Relaxed structures: Al2O3

One point defect at a time was put into Al2O3: O vacancy (site 1 of 3); O vacancy (site 3 of 3). The perfect cell has 35 atoms. Its lattice was held, and the atoms relaxed.

A neutral O vacancy (site 1 of 3) in Al2O3 (R3m), 35-atom cell, relaxed in PBEsol (GPAW):
{"group": "R3", "cell": {"a": 8.016, "c": 17.356}, "sites": [["Al", "3a", 0, 0, 0.338], ["Al", "3a", 0, 0, 0.8359], ["Al", "9b", 0.0466, 0.8095, 0.0016], ["Al", "9b", 0.0501, 0.8096, 0.503], ["Al", "9b", 0.1438, 0.4277, 0.3358], ["Al", "9b", 0.1558, 0.4466, 0.8363], ["O", "3a", 0, 0, 0.7247], ["O", "3a", 0, 0, 0.9478], ["O", "9b", 0.0494, 0.81, 0.3918], ["O", "9b", 0.0507, 0.811, 0.6166], ["O", "9b", 0.0538, 0.8112, 0.8374], ["O", "9b", 0.1421, 0.425, 0.1716], ["O", "9b", 0.146, 0.436, 0.7246], ["O", "9b", 0.1481, 0.4353, 0.9492]]}

A neutral O vacancy (site 3 of 3) in Al2O3 (R3m), 35-atom cell, relaxed in r2SCAN (VASP):
{"group": "R3", "cell": {"a": 7.943, "c": 17.322}, "sites": [["Al", "3a", 0, 0, 0.522], ["Al", "3a", 0, 0, 0.9831], ["Al", "9b", 0.0448, 0.2321, 0.1897], ["Al", "9b", 0.0495, 0.2405, 0.6881], ["Al", "9b", 0.138, 0.7168, 0.5186], ["Al", "9b", 0.1413, 0.7191, 0.022], ["O", "3a", 0, 0, 0.1452], ["O", "3a", 0, 0, 0.6859], ["O", "9b", 0.0466, 0.238, 0.5744], ["O", "9b", 0.0486, 0.234, 0.8002], ["O", "9b", 0.051, 0.2388, 0.3542], ["O", "9b", 0.1354, 0.7172, 0.9111], ["O", "9b", 0.1425, 0.716, 0.1325], ["O", "9b", 0.1553, 0.7149, 0.6875]]}

A neutral O vacancy (site 3 of 3) in Al2O3 (R3m), 35-atom cell, relaxed in PBEsol (GPAW):
{"group": "R3", "cell": {"a": 8.016, "c": 17.356}, "sites": [["Al", "3a", 0, 0, 0.0183], ["Al", "3a", 0, 0, 0.4778], ["Al", "9b", 0.0503, 0.8047, 0.1482], ["Al", "9b", 0.0529, 0.8078, 0.6446], ["Al", "9b", 0.1422, 0.4259, 0.9788], ["Al", "9b", 0.1459, 0.4346, 0.4767], ["O", "3a", 0, 0, 0.3147], ["O", "3a", 0, 0, 0.8544], ["O", "9b", 0.0482, 0.8229, 0.9785], ["O", "9b", 0.0497, 0.8097, 0.534], ["O", "9b", 0.051, 0.8015, 0.7556], ["O", "9b", 0.1418, 0.4282, 0.0923], ["O", "9b", 0.1459, 0.4279, 0.3127], ["O", "9b", 0.1482, 0.4332, 0.8665]]}
